Relaxed structures from a DFT study of 2H-MoSe2 (P63/mmc) with Re on 3.12% of the Mo sites (5.0×10²⁰ cm⁻³); bulk layered crystal, periodic array of neutral dopants, at the undoped r2SCAN+rVV10 lattice

They can include metastable forms, forms that only their symmetry keeps from distorting, and reference structures, such as a clean host or a free molecule. Many lattices were held, and may come from another functional.

A doped cell (31 Mo, 1 Re and 64 Se atoms), relaxed in r2SCAN+rVV10 on the undoped crystal's lattice:
96
Lattice="0 0 -13.0926 6.6107 -11.45 0 -13.2214 0 0" pbc="T T T"
Se -4.972 -10.488 -11.469
Se -1.655 -10.495 -11.481
Se 1.655 -10.495 -11.481
Se 4.972 -10.488 -11.469
Se -6.611 -7.649 -11.469
Se -3.301 -7.631 -11.486
Se 0 -7.632 -11.483
Se 3.301 -7.631 -11.486
Se -8.263 -4.773 -11.481
Se -4.958 -4.773 -11.481
Se -1.651 -4.772 -11.483
Se 1.651 -4.772 -11.483
Se -9.918 -1.907 -11.481
Se -6.611 -1.908 -11.481
Se -3.303 -1.907 -11.481
Se 0 -1.914 -11.486
Re -6.611 -9.542 -9.819
Mo -3.306 -9.533 -9.819
Mo 0 -9.54 -9.819
Mo 3.306 -9.533 -9.819
Mo -8.271 -6.684 -9.819
Mo -4.95 -6.684 -9.819
Mo -1.653 -6.679 -9.819
Mo 1.653 -6.679 -9.819
Mo -9.918 -3.818 -9.819
Mo -6.611 -3.818 -9.819
Mo -3.304 -3.818 -9.819
Mo 0 -3.816 -9.819
Mo -11.577 -0.958 -9.819
Mo -8.264 -0.954 -9.819
Mo -4.957 -0.954 -9.819
Mo -1.645 -0.958 -9.819
Se -4.972 -10.488 -8.17
Se -1.655 -10.495 -8.158
Se 1.655 -10.495 -8.158
Se 4.972 -10.488 -8.17
Se -6.611 -7.649 -8.17
Se -3.301 -7.631 -8.153
Se 0 -7.632 -8.156
Se 3.301 -7.631 -8.153
Se -8.263 -4.773 -8.158
Se -4.958 -4.773 -8.158
Se -1.651 -4.772 -8.156
Se 1.651 -4.772 -8.156
Se -9.918 -1.907 -8.158
Se -6.611 -1.908 -8.158
Se -3.303 -1.907 -8.158
Se 0 -1.914 -8.153
Se -6.611 -9.542 -4.935
Se -3.306 -9.542 -4.935
Se 0 -9.542 -4.935
Se 3.306 -9.542 -4.935
Se -8.263 -6.679 -4.935
Se -4.959 -6.679 -4.935
Se -1.653 -6.679 -4.935
Se 1.653 -6.679 -4.935
Se -9.916 -3.817 -4.935
Se -6.611 -3.816 -4.935
Se -3.306 -3.817 -4.935
Se 0 -3.817 -4.935
Se -11.568 -0.954 -4.935
Se -8.263 -0.954 -4.935
Se -4.958 -0.954 -4.935
Se -1.653 -0.954 -4.935
Mo -4.959 -10.495 -3.273
Mo -1.653 -10.496 -3.273
Mo 1.653 -10.496 -3.273
Mo 4.959 -10.495 -3.273
Mo -6.611 -7.634 -3.273
Mo -3.306 -7.634 -3.273
Mo 0 -7.633 -3.273
Mo 3.306 -7.634 -3.273
Mo -8.263 -4.77 -3.273
Mo -4.958 -4.77 -3.273
Mo -1.653 -4.771 -3.273
Mo 1.653 -4.771 -3.273
Mo -9.915 -1.908 -3.273
Mo -6.611 -1.908 -3.273
Mo -3.306 -1.908 -3.273
Mo 0 -1.908 -3.273
Se -6.611 -9.542 -1.611
Se -3.306 -9.542 -1.611
Se 0 -9.542 -1.612
Se 3.306 -9.542 -1.611
Se -8.263 -6.679 -1.611
Se -4.959 -6.679 -1.611
Se -1.653 -6.679 -1.612
Se 1.653 -6.679 -1.612
Se -9.916 -3.817 -1.612
Se -6.611 -3.816 -1.611
Se -3.306 -3.817 -1.612
Se 0 -3.817 -1.612
Se -11.568 -0.954 -1.611
Se -8.263 -0.954 -1.611
Se -4.958 -0.954 -1.611
Se -1.653 -0.954 -1.611
